Relaxed structures: CuSiO3

The amount of V in CuSiO3 was varied, by putting it in place of one Cu atom in cells of 40 and 20 atoms. In each cell the atoms and the lattice relaxed.

V substituting for Cu in CuSiO3 (Pmma), 12.5% V, spin-polarized, not the ground state, relaxed in r2SCAN+D3(BJ):
{"group": "C2/m", "cell": {"a": 9.051, "b": 11.355, "c": 8.811, "beta": 95.74}, "sites": [["Cu", "2b", 0, 0.5, 0], ["Cu", "2c", 0, 0, 0.5], ["Cu", "2d", 0, 0.5, 0.5], ["Cu", "4g", 0, 0.2495, 0], ["Cu", "4h", 0, 0.2532, 0.5], ["O", "4i", 0.1868, 0, 0.2065], ["O", "4i", 0.1945, 0.5, 0.2279], ["O", "8j", 0.104, 0.3761, 0.907], ["O", "8j", 0.1053, 0.1216, 0.9019], ["O", "8j", 0.1121, 0.1257, 0.5994], ["O", "8j", 0.1159, 0.3791, 0.6036], ["O", "8j", 0.1968, 0.2497, 0.2227], ["Si", "8j", 0.2076, 0.3756, 0.7698], ["Si", "8j", 0.209, 0.1249, 0.7622], ["V", "2a", 0, 0, 0]]}

V substituting for Cu in CuSiO3 (Pmma), 12.5% V, spin-polarized, not the ground state, relaxed in rVV10:
{"group": "C2/m", "cell": {"a": 9.185, "b": 11.536, "c": 8.884, "beta": 95.14}, "sites": [["Cu", "2b", 0, 0.5, 0], ["Cu", "2c", 0, 0, 0.5], ["Cu", "2d", 0, 0.5, 0.5], ["Cu", "4g", 0, 0.2485, 0], ["Cu", "4h", 0, 0.2535, 0.5], ["O", "4i", 0.1877, 0, 0.2082], ["O", "4i", 0.1955, 0.5, 0.2319], ["O", "8j", 0.1052, 0.3751, 0.9075], ["O", "8j", 0.106, 0.1207, 0.9013], ["O", "8j", 0.1133, 0.1263, 0.5968], ["O", "8j", 0.1171, 0.379, 0.602], ["O", "8j", 0.1974, 0.2499, 0.2256], ["Si", "8j", 0.2077, 0.3752, 0.7681], ["Si", "8j", 0.209, 0.1248, 0.7595], ["V", "2a", 0, 0, 0]]}

V substituting for Cu in CuSiO3 (Pmma), 12.5% V, spin-polarized, not the ground state, relaxed in HSE06+D3(BJ):
{"group": "C2/m", "cell": {"a": 9.104, "b": 11.326, "c": 8.682, "beta": 95.25}, "sites": [["Cu", "2b", 0, 0.5, 0], ["Cu", "2c", 0, 0, 0.5], ["Cu", "2d", 0, 0.5, 0.5], ["Cu", "4g", 0, 0.2497, 0], ["Cu", "4h", 0, 0.2525, 0.5], ["O", "4i", 0.1856, 0, 0.2149], ["O", "4i", 0.1935, 0.5, 0.2352], ["O", "8j", 0.1062, 0.3781, 0.9058], ["O", "8j", 0.1084, 0.1197, 0.902], ["O", "8j", 0.112, 0.1261, 0.5966], ["O", "8j", 0.1161, 0.3778, 0.5994], ["O", "8j", 0.1969, 0.2496, 0.2281], ["Si", "8j", 0.2086, 0.3759, 0.767], ["Si", "8j", 0.2102, 0.1247, 0.7603], ["V", "2a", 0, 0, 0]]}

V substituting for Cu in CuSiO3 (Pmma), 25% V, spin-polarized, not the ground state, relaxed in r2SCAN+D3(BJ) (doubtful):
{"group": "C2/m", "cell": {"a": 9.014, "b": 5.693, "c": 9.046, "beta": 99.39}, "sites": [["Cu", "2b", 0, 0.5, 0], ["Cu", "2c", 0, 0, 0.5], ["Cu", "2d", 0, 0.5, 0.5], ["O", "4i", 0.1905, 0, 0.1933], ["O", "4i", 0.1936, 0.5, 0.2113], ["O", "8j", 0.1019, 0.24, 0.9014], ["O", "8j", 0.1166, 0.2564, 0.6075], ["Si", "8j", 0.2078, 0.2482, 0.7748], ["V", "2a", 0, 0, 0]]}

V substituting for Cu in CuSiO3 (Pmma), 25% V, spin-polarized, not the ground state, relaxed in rVV10:
{"group": "C2/m", "cell": {"a": 9.093, "b": 5.786, "c": 9.144, "beta": 98.9}, "sites": [["Cu", "2b", 0, 0.5, 0], ["Cu", "2c", 0, 0, 0.5], ["Cu", "2d", 0, 0.5, 0.5], ["O", "4i", 0.1902, 0, 0.1938], ["O", "4i", 0.1931, 0.5, 0.2124], ["O", "8j", 0.1023, 0.2389, 0.9015], ["O", "8j", 0.1181, 0.256, 0.6067], ["Si", "8j", 0.2082, 0.248, 0.7734], ["V", "2a", 0, 0, 0]]}
